Relaxed structures: Hf2ZrTi3N6

In Hf2ZrTi3N6, one Hf atom in 8 (site 2 of 2) was replaced by V or Ta. All runs used one cell of 48 atoms, in which the atoms and the lattice relaxed.

Hf2ZrTi3N6 (P3m1), relaxed in r2SCAN:
{"group": "P3m1", "cell": {"a": 3.052, "c": 15.865}, "sites": [["Hf", "1c", "2/3", "1/3", 0.0858], ["Hf", "1c", "2/3", "1/3", 0.7535], ["N", "1b", "1/3", "2/3", 0.1715], ["N", "1b", "1/3", "2/3", 0.3312], ["N", "1b", "1/3", "2/3", 0.4903], ["N", "1b", "1/3", "2/3", 0.6678], ["N", "1b", "1/3", "2/3", 0.8396], ["N", "1b", "1/3", "2/3", 0.9995], ["Ti", "1a", 0, 0, 0.2522], ["Ti", "1a", 0, 0, 0.9198], ["Ti", "1c", "2/3", "1/3", 0.4107], ["Zr", "1a", 0, 0, 0.5783]]}

Hf2ZrTi3N6 (P3m1), relaxed in PBEsol:
{"group": "P3m1", "cell": {"a": 3.034, "c": 15.74}, "sites": [["Hf", "1c", "2/3", "1/3", 0.2465], ["Hf", "1c", "2/3", "1/3", 0.9141], ["N", "1b", "1/3", "2/3", 0.0008], ["N", "1b", "1/3", "2/3", 0.16], ["N", "1b", "1/3", "2/3", 0.3327], ["N", "1b", "1/3", "2/3", 0.51], ["N", "1b", "1/3", "2/3", 0.6687], ["N", "1b", "1/3", "2/3", 0.8279], ["Ti", "1a", 0, 0, 0.0801], ["Ti", "1a", 0, 0, 0.7476], ["Ti", "1c", "2/3", "1/3", 0.5895], ["Zr", "1a", 0, 0, 0.422]]}

Hf2ZrTi3N6 (P3m1), relaxed in r2SCAN+D3(BJ):
{"group": "P3m1", "cell": {"a": 3.04, "c": 15.807}, "sites": [["Hf", "1b", "1/3", "2/3", 0.2464], ["Hf", "1b", "1/3", "2/3", 0.9141], ["N", "1c", "2/3", "1/3", 0.0005], ["N", "1c", "2/3", "1/3", 0.1603], ["N", "1c", "2/3", "1/3", 0.3323], ["N", "1c", "2/3", "1/3", 0.5099], ["N", "1c", "2/3", "1/3", 0.6688], ["N", "1c", "2/3", "1/3", 0.8284], ["Ti", "1a", 0, 0, 0.0802], ["Ti", "1a", 0, 0, 0.7478], ["Ti", "1b", "1/3", "2/3", 0.5894], ["Zr", "1a", 0, 0, 0.4219]]}

V substituting for Hf (site 2 of 2) in Hf2ZrTi3N6 (P3m1), 1 in 8, relaxed in r2SCAN:
{"group": "P3m1", "cell": {"a": 6.072, "c": 15.837}, "sites": [["Hf", "1a", 0, 0, 0.9145], ["Hf", "3d", 0.0008, 0.5004, 0.915], ["Hf", "3d", 0.5, 0.0001, 0.2459], ["N", "1b", "1/3", "2/3", 0.0015], ["N", "1b", "1/3", "2/3", 0.161], ["N", "1b", "1/3", "2/3", 0.3316], ["N", "1b", "1/3", "2/3", 0.509], ["N", "1b", "1/3", "2/3", 0.6687], ["N", "1b", "1/3", "2/3", 0.8286], ["N", "3d", 0.3252, 0.1626, 0.1621], ["N", "3d", 0.329, 0.1645, 0.3308], ["N", "3d", 0.3332, 0.1666, 0.6685], ["N", "3d", 0.3333, 0.1666, 0.8285], ["N", "3d", 0.3343, 0.1671, 0.5091], ["N", "3d", 0.3346, 0.1673, 0.0013], ["Ti", "1a", 0, 0, 0.5892], ["Ti", "1c", "2/3", "1/3", 0.0803], ["Ti", "1c", "2/3", "1/3", 0.7479], ["Ti", "3d", 0.0004, 0.5002, 0.5884], ["Ti", "3d", 0.165, 0.3301, 0.0812], ["Ti", "3d", 0.167, 0.3339, 0.7477], ["V", "1a", 0, 0, 0.2494], ["Zr", "1c", "2/3", "1/3", 0.4207], ["Zr", "3d", 0.1662, 0.3324, 0.4207]]}

V substituting for Hf (site 2 of 2) in Hf2ZrTi3N6 (P3m1), 1 in 8, relaxed in PBEsol:
{"group": "P3m1", "cell": {"a": 6.037, "c": 15.705}, "sites": [["Hf", "1a", 0, 0, 0.9147], ["Hf", "3d", 0.0001, 0.5, 0.2459], ["Hf", "3d", 0.0006, 0.5003, 0.9149], ["N", "1b", "1/3", "2/3", 0.0018], ["N", "1b", "1/3", "2/3", 0.1605], ["N", "1b", "1/3", "2/3", 0.3321], ["N", "1b", "1/3", "2/3", 0.5092], ["N", "1b", "1/3", "2/3", 0.6685], ["N", "1b", "1/3", "2/3", 0.8281], ["N", "3d", 0.3227, 0.1614, 0.1622], ["N", "3d", 0.3271, 0.1635, 0.3307], ["N", "3d", 0.3332, 0.1666, 0.828], ["N", "3d", 0.3333, 0.1666, 0.6684], ["N", "3d", 0.3345, 0.1672, 0.5092], ["N", "3d", 0.3347, 0.1673, 0.0018], ["Ti", "1a", 0, 0, 0.5892], ["Ti", "1c", "2/3", "1/3", 0.0804], ["Ti", "1c", "2/3", "1/3", 0.7476], ["Ti", "3d", 0.0001, 0.5001, 0.5886], ["Ti", "3d", 0.1653, 0.3306, 0.0812], ["Ti", "3d", 0.1669, 0.3337, 0.7474], ["V", "1a", 0, 0, 0.2497], ["Zr", "1c", "2/3", "1/3", 0.4204], ["Zr", "3d", 0.1663, 0.3325, 0.4209]]}

V substituting for Hf (site 2 of 2) in Hf2ZrTi3N6 (P3m1), 1 in 8, relaxed in r2SCAN+D3(BJ):
{"group": "P3m1", "cell": {"a": 6.049, "c": 15.776}, "sites": [["Hf", "1a", 0, 0, 0.9145], ["Hf", "3d", 0, 0.5, 0.246], ["Hf", "3d", 0.0007, 0.5004, 0.915], ["N", "1b", "1/3", "2/3", 0.0016], ["N", "1b", "1/3", "2/3", 0.1609], ["N", "1b", "1/3", "2/3", 0.3317], ["N", "1b", "1/3", "2/3", 0.5091], ["N", "1b", "1/3", "2/3", 0.6686], ["N", "1b", "1/3", "2/3", 0.8285], ["N", "3d", 0.3249, 0.1624, 0.162], ["N", "3d", 0.3286, 0.1643, 0.3308], ["N", "3d", 0.3333, 0.1666, 0.6684], ["N", "3d", 0.3333, 0.1667, 0.8284], ["N", "3d", 0.3343, 0.1672, 0.5092], ["N", "3d", 0.3346, 0.1673, 0.0014], ["Ti", "1a", 0, 0, 0.5892], ["Ti", "1c", "2/3", "1/3", 0.0804], ["Ti", "1c", "2/3", "1/3", 0.7479], ["Ti", "3d", 0.0003, 0.5001, 0.5884], ["Ti", "3d", 0.1651, 0.3302, 0.0812], ["Ti", "3d", 0.1669, 0.3338, 0.7476], ["V", "1a", 0, 0, 0.2492], ["Zr", "1c", "2/3", "1/3", 0.4206], ["Zr", "3d", 0.1662, 0.3325, 0.4208]]}

Ta substituting for Hf (site 2 of 2) in Hf2ZrTi3N6 (P3m1), 1 in 8, relaxed in r2SCAN:
{"group": "P3m1", "cell": {"a": 6.09, "c": 15.861}, "sites": [["Hf", "1a", 0, 0, 0.9141], ["Hf", "3d", 0.0001, 0.5001, 0.9143], ["Hf", "3d", 0.0019, 0.501, 0.2464], ["N", "1b", "1/3", "2/3", 0.0008], ["N", "1b", "1/3", "2/3", 0.1603], ["N", "1b", "1/3", "2/3", 0.3326], ["N", "1b", "1/3", "2/3", 0.5095], ["N", "1b", "1/3", "2/3", 0.6688], ["N", "1b", "1/3", "2/3", 0.8285], ["N", "3d", 0.3271, 0.1636, 0.1614], ["N", "3d", 0.3295, 0.1648, 0.3314], ["N", "3d", 0.3331, 0.1665, 0.8285], ["N", "3d", 0.3331, 0.1666, 0.6687], ["N", "3d", 0.3342, 0.1671, 0.0009], ["N", "3d", 0.3342, 0.1671, 0.5094], ["Ta", "1a", 0, 0, 0.2476], ["Ti", "1a", 0, 0, 0.5897], ["Ti", "1c", "2/3", "1/3", 0.0803], ["Ti", "1c", "2/3", "1/3", 0.7479], ["Ti", "3d", 0.1666, 0.3332, 0.0799], ["Ti", "3d", 0.1669, 0.3338, 0.7477], ["Ti", "3d", 0.5001, 0.0001, 0.5891], ["Zr", "1c", "2/3", "1/3", 0.421], ["Zr", "3d", 0.1668, 0.3335, 0.4219]]}

Ta substituting for Hf (site 2 of 2) in Hf2ZrTi3N6 (P3m1), 1 in 8, relaxed in PBEsol:
{"group": "P3m1", "cell": {"a": 6.055, "c": 15.732}, "sites": [["Hf", "1a", 0, 0, 0.9141], ["Hf", "3d", 0.0001, 0.5, 0.9142], ["Hf", "3d", 0.0017, 0.5008, 0.2464], ["N", "1b", "1/3", "2/3", 0.001], ["N", "1b", "1/3", "2/3", 0.1599], ["N", "1b", "1/3", "2/3", 0.333], ["N", "1b", "1/3", "2/3", 0.5098], ["N", "1b", "1/3", "2/3", 0.6687], ["N", "1b", "1/3", "2/3", 0.8279], ["N", "3d", 0.3269, 0.1634, 0.1612], ["N", "3d", 0.3292, 0.1646, 0.3317], ["N", "3d", 0.3331, 0.1665, 0.8279], ["N", "3d", 0.3331, 0.1666, 0.6686], ["N", "3d", 0.3342, 0.1671, 0.0012], ["N", "3d", 0.3343, 0.1672, 0.5097], ["Ta", "1a", 0, 0, 0.2476], ["Ti", "1a", 0, 0, 0.5897], ["Ti", "1c", "2/3", "1/3", 0.0803], ["Ti", "1c", "2/3", "1/3", 0.7476], ["Ti", "3d", 0.1666, 0.3332, 0.0799], ["Ti", "3d", 0.1668, 0.3337, 0.7475], ["Ti", "3d", 0.5001, 0.0002, 0.5893], ["Zr", "1c", "2/3", "1/3", 0.421], ["Zr", "3d", 0.1667, 0.3335, 0.4221]]}

Ta substituting for Hf (site 2 of 2) in Hf2ZrTi3N6 (P3m1), 1 in 8, relaxed in r2SCAN+D3(BJ):
{"group": "P3m1", "cell": {"a": 6.066, "c": 15.802}, "sites": [["Hf", "1a", 0, 0, 0.9141], ["Hf", "3d", 0.0001, 0.5001, 0.9143], ["Hf", "3d", 0.0019, 0.501, 0.2464], ["N", "1b", "1/3", "2/3", 0.0009], ["N", "1b", "1/3", "2/3", 0.1602], ["N", "1b", "1/3", "2/3", 0.3327], ["N", "1b", "1/3", "2/3", 0.5097], ["N", "1b", "1/3", "2/3", 0.6688], ["N", "1b", "1/3", "2/3", 0.8283], ["N", "3d", 0.3273, 0.1636, 0.1613], ["N", "3d", 0.3295, 0.1648, 0.3315], ["N", "3d", 0.3331, 0.1666, 0.8283], ["N", "3d", 0.3331, 0.1666, 0.6687], ["N", "3d", 0.3341, 0.1671, 0.001], ["N", "3d", 0.3342, 0.1671, 0.5096], ["Ta", "1a", 0, 0, 0.2474], ["Ti", "1a", 0, 0, 0.5897], ["Ti", "1c", "2/3", "1/3", 0.0803], ["Ti", "1c", "2/3", "1/3", 0.7478], ["Ti", "3d", 0.1666, 0.3331, 0.0798], ["Ti", "3d", 0.1669, 0.3338, 0.7477], ["Ti", "3d", 0.5001, 0.0002, 0.5892], ["Zr", "1c", "2/3", "1/3", 0.421], ["Zr", "3d", 0.1668, 0.3337, 0.422]]}
